Relaxed structures: Rb2AuGaCl6

In Rb2AuGaCl6, every Rb atom was replaced by K or Cs. Each began in the structure of Rb2AuGaCl6, and the atoms and the lattice relaxed within its symmetry.

Rb2AuGaCl6 (Fm-3m), unstable to distortion according to a learned potential, relaxed in PBEsol (VASP):
{"group": "Fm-3m", "cell": {"a": 10.049}, "sites": [["Au", "4b", 0, 0, 0.5], ["Cl", "24e", 0, 0, 0.2384], ["Ga", "4a", 0, 0, 0], ["Rb", "8c", 0.25, 0.25, 0.25]]}

Rb2AuGaCl6 (Fm-3m), unstable to distortion according to a learned potential, relaxed in PW91 (ABINIT):
{"group": "Fm-3m", "cell": {"a": 10.277}, "sites": [["Au", "4b", 0, 0, 0.5], ["Cl", "24e", 0, 0, 0.2371], ["Ga", "4a", 0, 0, 0], ["Rb", "8c", 0.25, 0.25, 0.25]]}

Rb2AuGaCl6 (Fm-3m), unstable to distortion according to a learned potential, relaxed in r2SCAN (GPAW):
{"group": "Fm-3m", "cell": {"a": 10.161}, "sites": [["Au", "4b", 0, 0, 0.5], ["Cl", "24e", 0, 0, 0.2357], ["Ga", "4a", 0, 0, 0], ["Rb", "8c", 0.25, 0.25, 0.25]]}

Rb2AuGaCl6 (Fm-3m), unstable to distortion according to a learned potential, relaxed in PBE (CP2K):
{"group": "Fm-3m", "cell": {"a": 10.281}, "sites": [["Au", "4b", 0, 0, 0.5], ["Cl", "24e", 0, 0, 0.2373], ["Ga", "4a", 0, 0, 0], ["Rb", "8c", 0.25, 0.25, 0.25]]}

K2AuGaCl6 (Fm-3m), unstable to distortion according to a learned potential, relaxed in PBEsol (VASP):
{"group": "Fm-3m", "cell": {"a": 10.002}, "sites": [["Au", "4b", 0, 0, 0.5], ["Cl", "24e", 0, 0, 0.2388], ["Ga", "4a", 0, 0, 0], ["K", "8c", 0.25, 0.25, 0.25]]}

K2AuGaCl6 (Fm-3m), unstable to distortion according to a learned potential, relaxed in r2SCAN (GPAW):
{"group": "Fm-3m", "cell": {"a": 10.103}, "sites": [["Au", "4b", 0, 0, 0.5], ["Cl", "24e", 0, 0, 0.2363], ["Ga", "4a", 0, 0, 0], ["K", "8c", 0.25, 0.25, 0.25]]}

K2AuGaCl6 (Fm-3m), unstable to distortion according to a learned potential, relaxed in PBE (CP2K):
{"group": "Fm-3m", "cell": {"a": 10.213}, "sites": [["Au", "4b", 0, 0, 0.5], ["Cl", "24e", 0, 0, 0.2379], ["Ga", "4a", 0, 0, 0], ["K", "8c", 0.25, 0.25, 0.25]]}

Cs2AuGaCl6 (Fm-3m), unstable to distortion according to a learned potential, relaxed in PBEsol (VASP):
{"group": "Fm-3m", "cell": {"a": 10.137}, "sites": [["Au", "4b", 0, 0, 0.5], ["Cl", "24e", 0, 0, 0.2377], ["Cs", "8c", 0.25, 0.25, 0.25], ["Ga", "4a", 0, 0, 0]]}

Cs2AuGaCl6 (Fm-3m), unstable to distortion according to a learned potential, relaxed in PW91 (ABINIT):
{"group": "Fm-3m", "cell": {"a": 10.387}, "sites": [["Au", "4b", 0, 0, 0.5], ["Cl", "24e", 0, 0, 0.2359], ["Cs", "8c", 0.25, 0.25, 0.25], ["Ga", "4a", 0, 0, 0]]}

Cs2AuGaCl6 (Fm-3m), unstable to distortion according to a learned potential, relaxed in r2SCAN (GPAW):
{"group": "Fm-3m", "cell": {"a": 10.278}, "sites": [["Au", "4b", 0, 0, 0.5], ["Cl", "24e", 0, 0, 0.2345], ["Cs", "8c", 0.25, 0.25, 0.25], ["Ga", "4a", 0, 0, 0]]}

Cs2AuGaCl6 (Fm-3m), unstable to distortion according to a learned potential, relaxed in PBE (CP2K):
{"group": "Fm-3m", "cell": {"a": 10.41}, "sites": [["Au", "4b", 0, 0, 0.5], ["Cl", "24e", 0, 0, 0.236], ["Cs", "8c", 0.25, 0.25, 0.25], ["Ga", "4a", 0, 0, 0]]}

Cs2AuGaCl6 (Fm-3m), held on the lattice of Rb2AuGaCl6, relaxed in PBEsol (VASP):
{"group": "Fm-3m", "cell": {"a": 10.049}, "sites": [["Au", "4b", 0, 0, 0.5], ["Cl", "24e", 0, 0, 0.2383], ["Cs", "8c", 0.25, 0.25, 0.25], ["Ga", "4a", 0, 0, 0]]}

Cs2AuGaCl6 (Fm-3m), held on the lattice of Rb2AuGaCl6, relaxed in r2SCAN (GPAW):
{"group": "Fm-3m", "cell": {"a": 10.161}, "sites": [["Au", "4b", 0, 0, 0.5], ["Cl", "24e", 0, 0, 0.2356], ["Cs", "8c", 0.25, 0.25, 0.25], ["Ga", "4a", 0, 0, 0]]}

Cs2AuGaCl6 (Fm-3m), held on the lattice of Rb2AuGaCl6, relaxed in PBE (CP2K):
{"group": "Fm-3m", "cell": {"a": 10.282}, "sites": [["Au", "4b", 0, 0, 0.5], ["Cl", "24e", 0, 0, 0.2371], ["Cs", "8c", 0.25, 0.25, 0.25], ["Ga", "4a", 0, 0, 0]]}
